Relaxed structures: LiLa2FeO6

In LiLa2FeO6, one Fe atom in 4 was replaced by Ti, V or Br. All runs used one cell of 40 atoms, in which the atoms and the lattice relaxed.

Ti substituting for Fe in LiLa2FeO6 (R-3), 1 in 4, spin-polarized, not the ground state, relaxed in r2SCAN:
{"group": "R-3", "cell": {"a": 10.988, "c": 13.091}, "sites": [["Fe", "9d", 0, 0.5, 0.5], ["La", "6c", 0, 0, 0.251], ["La", "18f", 0.0035, 0.4995, 0.7509], ["Li", "3a", 0, 0, 0], ["Li", "9e", 0, 0.5, 0], ["O", "18f", 0.0057, 0.7244, 0.7593], ["O", "18f", 0.0164, 0.2306, 0.7478], ["O", "18f", 0.0482, 0.1634, 0.4162], ["O", "18f", 0.0684, 0.8925, 0.9136], ["Ti", "3b", 0, 0, 0.5]]}

Ti substituting for Fe in LiLa2FeO6 (R-3), 1 in 4, spin-polarized, not the ground state, relaxed in PBEsol:
{"group": "R-3", "cell": {"a": 10.913, "c": 12.984}, "sites": [["Fe", "9d", 0, 0.5, 0.5], ["La", "6c", 0, 0, 0.2517], ["La", "18f", 0.0046, 0.5004, 0.7511], ["Li", "3a", 0, 0, 0], ["Li", "9e", 0, 0.5, 0], ["O", "18f", 0.004, 0.723, 0.7601], ["O", "18f", 0.0165, 0.23, 0.7467], ["O", "18f", 0.0461, 0.1633, 0.4155], ["O", "18f", 0.069, 0.8935, 0.9143], ["Ti", "3b", 0, 0, 0.5]]}

Ti substituting for Fe in LiLa2FeO6 (R-3), 1 in 4, spin-polarized, not the ground state, relaxed in r2SCAN+rVV10:
{"group": "R-3", "cell": {"a": 10.936, "c": 13.047}, "sites": [["Fe", "9d", 0, 0.5, 0.5], ["La", "6c", 0, 0, 0.2512], ["La", "18f", 0.0036, 0.5, 0.751], ["Li", "3a", 0, 0, 0], ["Li", "9e", 0, 0.5, 0], ["O", "18f", 0.0051, 0.7259, 0.759], ["O", "18f", 0.0153, 0.2315, 0.748], ["O", "18f", 0.0498, 0.164, 0.4161], ["O", "18f", 0.0697, 0.8942, 0.914], ["Ti", "3b", 0, 0, 0.5]]}

V substituting for Fe in LiLa2FeO6 (R-3), 1 in 4, spin-polarized, not the ground state, relaxed in r2SCAN:
{"group": "R-3", "cell": {"a": 10.921, "c": 13.12}, "sites": [["Fe", "9d", 0, 0.5, 0.5], ["La", "6c", 0, 0, 0.2501], ["La", "18f", 0.0035, 0.5005, 0.7504], ["Li", "3a", 0, 0, 0], ["Li", "9e", 0, 0.5, 0], ["O", "18f", 0.0056, 0.7262, 0.7579], ["O", "18f", 0.014, 0.231, 0.749], ["O", "18f", 0.0492, 0.1583, 0.4187], ["O", "18f", 0.0681, 0.8926, 0.9138], ["V", "3b", 0, 0, 0.5]]}

V substituting for Fe in LiLa2FeO6 (R-3), 1 in 4, spin-polarized, not the ground state, relaxed in PBEsol:
{"group": "R-3", "cell": {"a": 10.852, "c": 13.001}, "sites": [["Fe", "9d", 0, 0.5, 0.5], ["La", "6c", 0, 0, 0.2506], ["La", "18f", 0.0048, 0.5013, 0.7507], ["Li", "3a", 0, 0, 0], ["Li", "9e", 0, 0.5, 0], ["O", "18f", 0.0039, 0.7246, 0.7588], ["O", "18f", 0.0144, 0.2303, 0.7476], ["O", "18f", 0.047, 0.1585, 0.4181], ["O", "18f", 0.0689, 0.8938, 0.9144], ["V", "3b", 0, 0, 0.5]]}

V substituting for Fe in LiLa2FeO6 (R-3), 1 in 4, spin-polarized, not the ground state, relaxed in r2SCAN+rVV10:
{"group": "R-3", "cell": {"a": 10.868, "c": 13.08}, "sites": [["Fe", "9d", 0, 0.5, 0.5], ["La", "6c", 0, 0, 0.2502], ["La", "18f", 0.0037, 0.5008, 0.7505], ["Li", "3a", 0, 0, 0], ["Li", "9e", 0, 0.5, 0], ["O", "18f", 0.0049, 0.7277, 0.7578], ["O", "18f", 0.0133, 0.2322, 0.749], ["O", "18f", 0.0509, 0.1591, 0.4185], ["O", "18f", 0.0697, 0.8946, 0.9141], ["V", "3b", 0, 0, 0.5]]}

Br substituting for Fe in LiLa2FeO6 (R-3), 1 in 4, spin-polarized, not the ground state, relaxed in r2SCAN:
{"group": "R-3", "cell": {"a": 10.987, "c": 13.192}, "sites": [["Br", "3b", 0, 0, 0.5], ["Fe", "9d", 0, 0.5, 0.5], ["La", "6c", 0, 0, 0.2507], ["La", "18f", 0.009, 0.5061, 0.7508], ["Li", "3a", 0, 0, 0], ["Li", "9e", 0, 0.5, 0], ["O", "18f", 0.0037, 0.7252, 0.7614], ["O", "18f", 0.017, 0.2313, 0.7476], ["O", "18f", 0.0447, 0.1638, 0.4152], ["O", "18f", 0.0717, 0.8959, 0.9143]]}

Br substituting for Fe in LiLa2FeO6 (R-3), 1 in 4, spin-polarized, not the ground state, relaxed in PBEsol:
{"group": "R-3", "cell": {"a": 10.912, "c": 13.074}, "sites": [["Br", "3b", 0, 0, 0.5], ["Fe", "9d", 0, 0.5, 0.5], ["La", "6c", 0, 0, 0.251], ["La", "18f", 0.0108, 0.508, 0.7511], ["Li", "3a", 0, 0, 0], ["Li", "9e", 0, 0.5, 0], ["O", "18f", 0.0018, 0.7243, 0.7622], ["O", "18f", 0.0171, 0.2309, 0.7464], ["O", "18f", 0.042, 0.1633, 0.4148], ["O", "18f", 0.0727, 0.8975, 0.9148]]}

Br substituting for Fe in LiLa2FeO6 (R-3), 1 in 4, spin-polarized, not the ground state, relaxed in r2SCAN+rVV10:
{"group": "R-3", "cell": {"a": 10.934, "c": 13.141}, "sites": [["Br", "3b", 0, 0, 0.5], ["Fe", "9d", 0, 0.5, 0.5], ["La", "6c", 0, 0, 0.2504], ["La", "18f", 0.0088, 0.506, 0.7508], ["Li", "3a", 0, 0, 0], ["Li", "9e", 0, 0.5, 0], ["O", "18f", 0.0035, 0.7267, 0.7606], ["O", "18f", 0.0159, 0.2323, 0.7478], ["O", "18f", 0.0466, 0.1645, 0.4152], ["O", "18f", 0.0724, 0.8973, 0.9143]]}
